Relaxed structures: BaYAgS2Se

In BaYAgS2Se, one Se atom in 6 was replaced by As, Br or Sb. All runs used one cell of 36 atoms, in which the atoms and the lattice relaxed.

BaYAgS2Se (Cmcm), relaxed in PBEsol:
{"group": "Cmcm", "cell": {"a": 4.095, "b": 13.805, "c": 10.444}, "sites": [["Ag", "4c", 0, 0.4706, 0.25], ["Ba", "4c", 0, 0.2404, 0.75], ["S", "8f", 0, 0.3694, 0.0545], ["Se", "4c", 0, 0.0861, 0.25], ["Y", "4a", 0, 0, 0]]}

BaYAgS2Se (Cmcm), relaxed in r2SCAN+D3(BJ):
{"group": "Cmcm", "cell": {"a": 4.134, "b": 13.882, "c": 10.536}, "sites": [["Ag", "4c", 0, 0.4683, 0.25], ["Ba", "4c", 0, 0.2423, 0.75], ["S", "8f", 0, 0.369, 0.0527], ["Se", "4c", 0, 0.084, 0.25], ["Y", "4a", 0, 0, 0]]}

As substituting for Se in BaYAgS2Se (Cmcm), 1 in 6, spin-polarized, relaxed in r2SCAN:
{"group": "Amm2", "cell": {"a": 10.618, "b": 12.433, "c": 14.061}, "sites": [["Ag", "2a", 0, 0, 0.8049], ["Ag", "2b", 0.5, 0, 0.8635], ["Ag", "4d", 0, 0.1554, 0.3058], ["Ag", "4e", 0.5, 0.1658, 0.3628], ["As", "2a", 0, 0, 0.4214], ["Ba", "2a", 0, 0, 0.0908], ["Ba", "2b", 0.5, 0, 0.5742], ["Ba", "4d", 0, 0.1668, 0.5937], ["Ba", "4e", 0.5, 0.1669, 0.0743], ["S", "4c", 0.1958, 0, 0.7051], ["S", "4c", 0.304, 0, 0.9624], ["S", "8f", 0.195, 0.1681, 0.2036], ["S", "8f", 0.3054, 0.1667, 0.4622], ["Se", "2b", 0.5, 0, 0.2481], ["Se", "4d", 0, 0.1692, 0.9155], ["Se", "4e", 0.5, 0.1667, 0.7486], ["Y", "4c", 0.2485, 0, 0.3332], ["Y", "8f", 0.2503, 0.1668, 0.8328]]}

As substituting for Se in BaYAgS2Se (Cmcm), 1 in 6, spin-polarized, relaxed in PBEsol (doubtful):
{"group": "Amm2", "cell": {"a": 10.412, "b": 12.274, "c": 13.853}, "sites": [["Ag", "2a", 0, 0, 0.8045], ["Ag", "2b", 0.5, 0, 0.862], ["Ag", "4d", 0, 0.1561, 0.3067], ["Ag", "4e", 0.5, 0.1658, 0.362], ["As", "2a", 0, 0, 0.4235], ["Ba", "2a", 0, 0, 0.0921], ["Ba", "2b", 0.5, 0, 0.5734], ["Ba", "4d", 0, 0.1673, 0.5934], ["Ba", "4e", 0.5, 0.1669, 0.0731], ["S", "4c", 0.1962, 0, 0.7035], ["S", "4c", 0.3046, 0, 0.9638], ["S", "8f", 0.195, 0.168, 0.2025], ["S", "8f", 0.3055, 0.1666, 0.4638], ["Se", "2b", 0.5, 0, 0.2472], ["Se", "4d", 0, 0.1681, 0.9175], ["Se", "4e", 0.5, 0.1671, 0.7471], ["Y", "4c", 0.2473, 0, 0.3333], ["Y", "8f", 0.2496, 0.1666, 0.8329]]}

As substituting for Se in BaYAgS2Se (Cmcm), 1 in 6, spin-polarized, relaxed in r2SCAN+D3(BJ):
{"group": "Amm2", "cell": {"a": 10.532, "b": 12.37, "c": 13.935}, "sites": [["Ag", "2a", 0, 0, 0.8036], ["Ag", "2b", 0.5, 0, 0.8647], ["Ag", "4d", 0, 0.156, 0.3044], ["Ag", "4e", 0.5, 0.1658, 0.3641], ["As", "2a", 0, 0, 0.421], ["Ba", "2a", 0, 0, 0.0902], ["Ba", "2b", 0.5, 0, 0.5749], ["Ba", "4d", 0, 0.1668, 0.593], ["Ba", "4e", 0.5, 0.1669, 0.0749], ["S", "4c", 0.1972, 0, 0.7035], ["S", "4c", 0.3027, 0, 0.964], ["S", "8f", 0.1964, 0.168, 0.202], ["S", "8f", 0.304, 0.1667, 0.4638], ["Se", "2b", 0.5, 0, 0.2484], ["Se", "4d", 0, 0.1691, 0.9153], ["Se", "4e", 0.5, 0.1667, 0.7489], ["Y", "4c", 0.2484, 0, 0.3332], ["Y", "8f", 0.2503, 0.1668, 0.8328]]}

Br substituting for Se in BaYAgS2Se (Cmcm), 1 in 6, relaxed in r2SCAN:
{"group": "Amm2", "cell": {"a": 10.649, "b": 12.391, "c": 14.155}, "sites": [["Ag", "2a", 0, 0, 0.8095], ["Ag", "2b", 0.5, 0, 0.8603], ["Ag", "4d", 0, 0.1804, 0.2989], ["Ag", "4e", 0.5, 0.1658, 0.3625], ["Ba", "2a", 0, 0, 0.094], ["Ba", "2b", 0.5, 0, 0.5741], ["Ba", "4d", 0, 0.1677, 0.5992], ["Ba", "4e", 0.5, 0.1677, 0.0696], ["Br", "2a", 0, 0, 0.421], ["S", "4c", 0.1917, 0, 0.7059], ["S", "4c", 0.3069, 0, 0.9618], ["S", "8f", 0.1942, 0.1639, 0.2053], ["S", "8f", 0.3046, 0.1639, 0.4608], ["Se", "2b", 0.5, 0, 0.2446], ["Se", "4d", 0, 0.1685, 0.9224], ["Se", "4e", 0.5, 0.1682, 0.7478], ["Y", "4c", 0.2608, 0, 0.3294], ["Y", "8f", 0.2509, 0.1661, 0.8342]]}

Br substituting for Se in BaYAgS2Se (Cmcm), 1 in 6, relaxed in PBEsol:
{"group": "Amm2", "cell": {"a": 10.467, "b": 12.208, "c": 13.963}, "sites": [["Ag", "2a", 0, 0, 0.8103], ["Ag", "2b", 0.5, 0, 0.8594], ["Ag", "4d", 0, 0.179, 0.3003], ["Ag", "4e", 0.5, 0.1655, 0.3614], ["Ba", "2a", 0, 0, 0.095], ["Ba", "2b", 0.5, 0, 0.5727], ["Ba", "4d", 0, 0.1676, 0.6006], ["Ba", "4e", 0.5, 0.1677, 0.0682], ["Br", "2a", 0, 0, 0.4227], ["S", "4c", 0.1913, 0, 0.7048], ["S", "4c", 0.3073, 0, 0.9629], ["S", "8f", 0.1939, 0.1641, 0.2041], ["S", "8f", 0.3051, 0.164, 0.462], ["Se", "2b", 0.5, 0, 0.243], ["Se", "4d", 0, 0.1686, 0.9238], ["Se", "4e", 0.5, 0.1682, 0.7462], ["Y", "4c", 0.2599, 0, 0.3297], ["Y", "8f", 0.2509, 0.1663, 0.8342]]}

Br substituting for Se in BaYAgS2Se (Cmcm), 1 in 6, relaxed in r2SCAN+D3(BJ):
{"group": "Amm2", "cell": {"a": 10.553, "b": 12.331, "c": 14.029}, "sites": [["Ag", "2a", 0, 0, 0.8081], ["Ag", "2b", 0.5, 0, 0.8617], ["Ag", "4d", 0, 0.1794, 0.2976], ["Ag", "4e", 0.5, 0.1656, 0.3641], ["Ba", "2a", 0, 0, 0.0926], ["Ba", "2b", 0.5, 0, 0.5752], ["Ba", "4d", 0, 0.1676, 0.5981], ["Ba", "4e", 0.5, 0.1678, 0.0707], ["Br", "2a", 0, 0, 0.4204], ["S", "4c", 0.1933, 0, 0.7042], ["S", "4c", 0.3053, 0, 0.9635], ["S", "8f", 0.1958, 0.164, 0.2035], ["S", "8f", 0.3028, 0.1639, 0.4626], ["Se", "2b", 0.5, 0, 0.2451], ["Se", "4d", 0, 0.1687, 0.9216], ["Se", "4e", 0.5, 0.1683, 0.7485], ["Y", "4c", 0.2599, 0, 0.3296], ["Y", "8f", 0.2508, 0.1662, 0.8342]]}

Sb substituting for Se in BaYAgS2Se (Cmcm), 1 in 6, spin-polarized, relaxed in r2SCAN:
{"group": "Amm2", "cell": {"a": 10.695, "b": 12.442, "c": 14.192}, "sites": [["Ag", "2a", 0, 0, 0.8108], ["Ag", "2b", 0.5, 0, 0.8631], ["Ag", "4d", 0, 0.1573, 0.302], ["Ag", "4e", 0.5, 0.166, 0.3592], ["Ba", "2a", 0, 0, 0.0892], ["Ba", "2b", 0.5, 0, 0.5718], ["Ba", "4d", 0, 0.1711, 0.6046], ["Ba", "4e", 0.5, 0.1685, 0.0726], ["S", "4c", 0.1935, 0, 0.7091], ["S", "4c", 0.3056, 0, 0.962], ["S", "8f", 0.1964, 0.1684, 0.2037], ["S", "8f", 0.3086, 0.1659, 0.4592], ["Sb", "2a", 0, 0, 0.4285], ["Se", "2b", 0.5, 0, 0.2438], ["Se", "4d", 0, 0.1719, 0.9171], ["Se", "4e", 0.5, 0.1654, 0.7475], ["Y", "4c", 0.255, 0, 0.3284], ["Y", "8f", 0.2512, 0.1666, 0.8341]]}

Sb substituting for Se in BaYAgS2Se (Cmcm), 1 in 6, spin-polarized, relaxed in PBEsol:
{"group": "Amm2", "cell": {"a": 10.501, "b": 12.268, "c": 13.994}, "sites": [["Ag", "2a", 0, 0, 0.8112], ["Ag", "2b", 0.5, 0, 0.8621], ["Ag", "4d", 0, 0.1586, 0.3023], ["Ag", "4e", 0.5, 0.166, 0.3586], ["Ba", "2a", 0, 0, 0.0905], ["Ba", "2b", 0.5, 0, 0.5706], ["Ba", "4d", 0, 0.1713, 0.6054], ["Ba", "4e", 0.5, 0.1685, 0.0715], ["S", "4c", 0.1932, 0, 0.7079], ["S", "4c", 0.3062, 0, 0.9634], ["S", "8f", 0.1966, 0.1682, 0.2025], ["S", "8f", 0.3084, 0.1654, 0.4604], ["Sb", "2a", 0, 0, 0.4301], ["Se", "2b", 0.5, 0, 0.2426], ["Se", "4d", 0, 0.1717, 0.9189], ["Se", "4e", 0.5, 0.1656, 0.7461], ["Y", "4c", 0.2543, 0, 0.3281], ["Y", "8f", 0.2509, 0.1666, 0.8342]]}

Sb substituting for Se in BaYAgS2Se (Cmcm), 1 in 6, spin-polarized, relaxed in r2SCAN+D3(BJ):
{"group": "Amm2", "cell": {"a": 10.604, "b": 12.381, "c": 14.061}, "sites": [["Ag", "2a", 0, 0, 0.8089], ["Ag", "2b", 0.5, 0, 0.8645], ["Ag", "4d", 0, 0.1577, 0.3008], ["Ag", "4e", 0.5, 0.1658, 0.3608], ["Ba", "2a", 0, 0, 0.0887], ["Ba", "2b", 0.5, 0, 0.5729], ["Ba", "4d", 0, 0.1714, 0.6034], ["Ba", "4e", 0.5, 0.1686, 0.0733], ["S", "4c", 0.195, 0, 0.7071], ["S", "4c", 0.304, 0, 0.9636], ["S", "8f", 0.1979, 0.1682, 0.2021], ["S", "8f", 0.3069, 0.1658, 0.461], ["Sb", "2a", 0, 0, 0.4281], ["Se", "2b", 0.5, 0, 0.2441], ["Se", "4d", 0, 0.1717, 0.9166], ["Se", "4e", 0.5, 0.1656, 0.748], ["Y", "4c", 0.2549, 0, 0.3285], ["Y", "8f", 0.2511, 0.1667, 0.8341]]}
